Relaxed structures: Sn3SSe5

In Sn3SSe5, a fraction x of the Sn atoms was replaced by Ge. Every composition used one cell of 9 atoms with 3 of these sites, and the atoms and the lattice relaxed.

Sn3SSe5 (P31m), relaxed in rev-vdW-DF2 (VASP):
{"group": "P31m", "cell": {"a": 6.642, "c": 6.062}, "sites": [["S", "1a", 0, 0, 0.7571], ["Se", "2b", "1/3", "2/3", 0.7321], ["Se", "3c", 0, 0.6665, 0.2623], ["Sn", "3c", 0, 0.3291, 0.9972]]}

Sn3SSe5 (P31m), relaxed in LDA (GPAW):
{"group": "P31m", "cell": {"a": 6.524, "c": 5.868}, "sites": [["S", "1a", 0, 0, 0.7528], ["Se", "2b", "1/3", "2/3", 0.7275], ["Se", "3c", 0, 0.6664, 0.2668], ["Sn", "3c", 0, 0.3293, 0.9973]]}

Sn3SSe5 (P31m), relaxed in vdW-DF3-opt1 (Quantum ESPRESSO):
{"group": "P31m", "cell": {"a": 6.584, "c": 6.029}, "sites": [["S", "1a", 0, 0, 0.7569], ["Se", "2b", "1/3", "2/3", 0.7344], ["Se", "3c", 0, 0.6664, 0.2606], ["Sn", "3c", 0, 0.3295, 0.9975]]}

Sn3SSe5 (P31m), relaxed in r2SCAN+rVV10 (VASP):
{"group": "P31m", "cell": {"a": 6.574, "c": 6.204}, "sites": [["S", "1a", 0, 0, 0.766], ["Se", "2b", "1/3", "2/3", 0.7423], ["Se", "3c", 0, 0.6662, 0.2524], ["Sn", "3c", 0, 0.3293, 0.9974]]}

Sn2GeSSe5 (Cm), relaxed in r2SCAN+D3(BJ) (VASP):
{"group": "Cm", "cell": {"a": 6.439, "b": 11.18, "c": 6.184, "beta": 90.67}, "sites": [["Ge", "2a", 0.1726, 0.5, 0.9989], ["S", "2a", 0.4806, 0.5, 0.7706], ["Se", "2a", 0.3505, 0, 0.247], ["Se", "4b", 0.0057, 0.3411, 0.7465], ["Se", "4b", 0.328, 0.3404, 0.2486], ["Sn", "4b", 0.1644, 0.1649, 0.9966]]}

Sn2GeSSe5 (Cm), relaxed in rev-vdW-DF2 (VASP):
{"group": "Cm", "cell": {"a": 6.5, "b": 11.288, "c": 6.078, "beta": 90.76}, "sites": [["Ge", "2a", 0.1735, 0.5, 0.9983], ["S", "2a", 0.4804, 0.5, 0.7629], ["Se", "2a", 0.3502, 0, 0.2554], ["Se", "4b", 0.0053, 0.3409, 0.7375], ["Se", "4b", 0.3284, 0.3405, 0.2574], ["Sn", "4b", 0.1642, 0.1648, 0.9967]]}

Sn2GeSSe5 (Cm), relaxed in LDA (GPAW):
{"group": "Cm", "cell": {"a": 6.382, "b": 11.079, "c": 5.903, "beta": 90.87}, "sites": [["Ge", "2a", 0.3272, 0, 0.0014], ["S", "2a", 0.0203, 0, 0.2406], ["Se", "2a", 0.1488, 0.5, 0.7413], ["Se", "4b", 0.1714, 0.1595, 0.7387], ["Se", "4b", 0.4947, 0.1588, 0.2663], ["Sn", "4b", 0.3358, 0.335, 0.0034]]}

Sn2GeSSe5 (Cm), relaxed in vdW-DF3-opt1 (Quantum ESPRESSO):
{"group": "Cm", "cell": {"a": 6.438, "b": 11.179, "c": 6.055, "beta": 90.71}, "sites": [["Ge", "2a", 0.1728, 0.5, 0.9987], ["S", "2a", 0.4797, 0.5, 0.7633], ["Se", "2a", 0.351, 0, 0.2532], ["Se", "4b", 0.0059, 0.3413, 0.7403], ["Se", "4b", 0.3279, 0.3408, 0.2552], ["Sn", "4b", 0.1644, 0.165, 0.9969]]}

Sn2GeSSe5 (Cm), relaxed in r2SCAN+rVV10 (VASP):
{"group": "Cm", "cell": {"a": 6.44, "b": 11.182, "c": 6.203, "beta": 90.65}, "sites": [["Ge", "2a", 0.327, 0, 0.0015], ["S", "2a", 0.0191, 0, 0.2291], ["Se", "2a", 0.1499, 0.5, 0.7534], ["Se", "4b", 0.172, 0.1597, 0.7518], ["Se", "4b", 0.4944, 0.1591, 0.253], ["Sn", "4b", 0.3356, 0.3351, 0.0032]]}

Ge3SSe5 (P31m), relaxed in rev-vdW-DF2 (VASP) (doubtful: two programs disagree under rev-vdW-DF2):
{"group": "P31m", "cell": {"a": 6.238, "c": 5.974}, "sites": [["Ge", "3c", 0, 0.3268, 0.9973], ["S", "1a", 0, 0, 0.767], ["Se", "2b", "1/3", "2/3", 0.7426], ["Se", "3c", 0, 0.6666, 0.252]]}

Ge3SSe5 (P31m), relaxed in LDA (GPAW):
{"group": "P31m", "cell": {"a": 6.157, "c": 5.667}, "sites": [["Ge", "3c", 0, 0.3273, 0.9973], ["S", "1a", 0, 0, 0.7588], ["Se", "2b", "1/3", "2/3", 0.7338], ["Se", "3c", 0, 0.6662, 0.2606]]}

Ge3SSe5 (P31m), relaxed in vdW-DF3-opt1 (Quantum ESPRESSO):
{"group": "P31m", "cell": {"a": 6.169, "c": 5.966}, "sites": [["Ge", "3c", 0, 0.3274, 0.9976], ["S", "1a", 0, 0, 0.7685], ["Se", "2b", "1/3", "2/3", 0.7464], ["Se", "3c", 0, 0.6665, 0.2486]]}

Ge3SSe5 (P31m), relaxed in r2SCAN+rVV10 (VASP):
{"group": "P31m", "cell": {"a": 6.183, "c": 6.116}, "sites": [["Ge", "3c", 0, 0.3273, 0.9975], ["S", "1a", 0, 0, 0.7758], ["Se", "2b", "1/3", "2/3", 0.7529], ["Se", "3c", 0, 0.6664, 0.2419]]}
